Crystal record: FeCoSn2 (P21)

FeCoSn2 was built from FeCoSi2 (P21) by replacing Si by Sn.

Structure relaxed by PBEsol in the program VASP. Relaxed separately: the machine-learned potential SevenNet-l3i5.

Computing times, on virtual CPUs of a shared server
Method | k-points | One run
PBEsol (VASP) | 8×8×8 | 3.3 min on 16 CPUs
SevenNet-l3i5 | n/a | under 1 s on 1 CPU
One run is the wall time to compute the 8-atom cell from scratch, at fixed geometry with those k-points, plus any analysis of its bands, orbitals and charges, which differs between methods.

The density of states is a broadened average over interpolated bands, and can be 20% or more from the value at the Fermi level itself. Bulk FeCoSn2 was computed with parallel spins. At its relaxed geometry under PBEsol, one antiparallel start ends about 100 meV per magnetic atom higher, and no other order was tried.

The crystal is monoclinic (P21). Its primitive cell in POSCAR format:
FeCoSn2
1.0
4.997 0 -0.0153
0 4.9361 0
-0.0276 0 4.9772
Sn Fe Co
4 2 2
Direct
0.3448 0.3382 0.4092
0.6552 0.8382 0.5908
0.1624 0.6612 0.9146
0.8376 0.1612 0.0854
0.8688 0.3593 0.6022
0.1312 0.8593 0.3978
0.643 0.6413 0.1098
0.357 0.1413 0.8902

Property | PBEsol | SevenNet-l3i5
Formation energy (eV/atom) | 0.062 | 0.111
Spin moment per atom (μB) | 0.33 | n/a
Volume per atom (Å³) | 15.35 | 16.23
Bulk modulus (GPa) | n/a | 144
Density of states at E_F (states/eV per atom) | 0.68 | n/a

It has no band gap in PBEsol, and the states at the Fermi level are mainly Fe d and Co d.

A sample of this composition has been made, with a cell that fits P6/mmm (Djega-Mariadassou et al., 1969).

At 0 K, SevenNet-l3i5 finds no imaginary vibration in a supercell of 64 atoms. In PBEsol it is unstable against its elements.